Relaxed structures: Y3AlC

In Y3AlC, one Al atom in 8 was replaced by Zn, Ga or Hg. All runs used one cell of 40 atoms, in which the atoms and the lattice relaxed.

Y3AlC (Pm-3m), relaxed in r2SCAN+D3(BJ):
{"group": "Pm-3m", "cell": {"a": 4.867}, "sites": [["Al", "1a", 0, 0, 0], ["C", "1b", 0.5, 0.5, 0.5], ["Y", "3c", 0, 0.5, 0.5]]}

Zn substituting for Al in Y3AlC (Pm-3m), 1 in 8, spin-polarized, relaxed in r2SCAN:
{"group": "Pm-3m", "cell": {"a": 9.775}, "sites": [["Al", "1b", 0.5, 0.5, 0.5], ["Al", "3c", 0, 0.5, 0.5], ["Al", "3d", 0, 0, 0.5], ["C", "8g", 0.2503, 0.2503, 0.2503], ["Y", "12i", 0, 0.2499, 0.2499], ["Y", "12j", 0.2501, 0.2501, 0.5], ["Zn", "1a", 0, 0, 0]]}

Zn substituting for Al in Y3AlC (Pm-3m), 1 in 8, spin-polarized, relaxed in PBEsol:
{"group": "Pm-3m", "cell": {"a": 9.673}, "sites": [["Al", "1b", 0.5, 0.5, 0.5], ["Al", "3c", 0, 0.5, 0.5], ["Al", "3d", 0, 0, 0.5], ["C", "8g", 0.2505, 0.2505, 0.2505], ["Y", "12i", 0, 0.2499, 0.2499], ["Y", "12j", 0.25, 0.25, 0.5], ["Zn", "1a", 0, 0, 0]]}

Ga substituting for Al in Y3AlC (Pm-3m), 1 in 8, relaxed in r2SCAN:
{"group": "Pm-3m", "cell": {"a": 9.768}, "sites": [["Al", "1b", 0.5, 0.5, 0.5], ["Al", "3c", 0, 0.5, 0.5], ["Al", "3d", 0, 0, 0.5], ["C", "8g", 0.2498, 0.2498, 0.2498], ["Ga", "1a", 0, 0, 0], ["Y", "12i", 0, 0.2493, 0.2493], ["Y", "12j", 0.2498, 0.2498, 0.5]]}

Ga substituting for Al in Y3AlC (Pm-3m), 1 in 8, relaxed in PBEsol:
{"group": "Pm-3m", "cell": {"a": 9.669}, "sites": [["Al", "1b", 0.5, 0.5, 0.5], ["Al", "3c", 0, 0.5, 0.5], ["Al", "3d", 0, 0, 0.5], ["C", "8g", 0.2498, 0.2498, 0.2498], ["Ga", "1a", 0, 0, 0], ["Y", "12i", 0, 0.2493, 0.2493], ["Y", "12j", 0.2498, 0.2498, 0.5]]}

Hg substituting for Al in Y3AlC (Pm-3m), 1 in 8, spin-polarized, relaxed in r2SCAN:
{"group": "Pm-3m", "cell": {"a": 9.778}, "sites": [["Al", "1b", 0.5, 0.5, 0.5], ["Al", "3c", 0, 0.5, 0.5], ["Al", "3d", 0, 0, 0.5], ["C", "8g", 0.2504, 0.2504, 0.2504], ["Hg", "1a", 0, 0, 0], ["Y", "12i", 0, 0.25, 0.25], ["Y", "12j", 0.2502, 0.2502, 0.5]]}

Hg substituting for Al in Y3AlC (Pm-3m), 1 in 8, spin-polarized, relaxed in PBEsol:
{"group": "Pm-3m", "cell": {"a": 9.677}, "sites": [["Al", "1b", 0.5, 0.5, 0.5], ["Al", "3c", 0, 0.5, 0.5], ["Al", "3d", 0, 0, 0.5], ["C", "8g", 0.2505, 0.2505, 0.2505], ["Hg", "1a", 0, 0, 0], ["Y", "12i", 0, 0.2499, 0.2499], ["Y", "12j", 0.25, 0.25, 0.5]]}

Hg substituting for Al in Y3AlC (Pm-3m), 1 in 8, spin-polarized, relaxed in r2SCAN+D3(BJ):
{"group": "Pm-3m", "cell": {"a": 9.737}, "sites": [["Al", "1b", 0.5, 0.5, 0.5], ["Al", "3c", 0, 0.5, 0.5], ["Al", "3d", 0, 0, 0.5], ["C", "8g", 0.2504, 0.2504, 0.2504], ["Hg", "1a", 0, 0, 0], ["Y", "12i", 0, 0.25, 0.25], ["Y", "12j", 0.2501, 0.2501, 0.5]]}
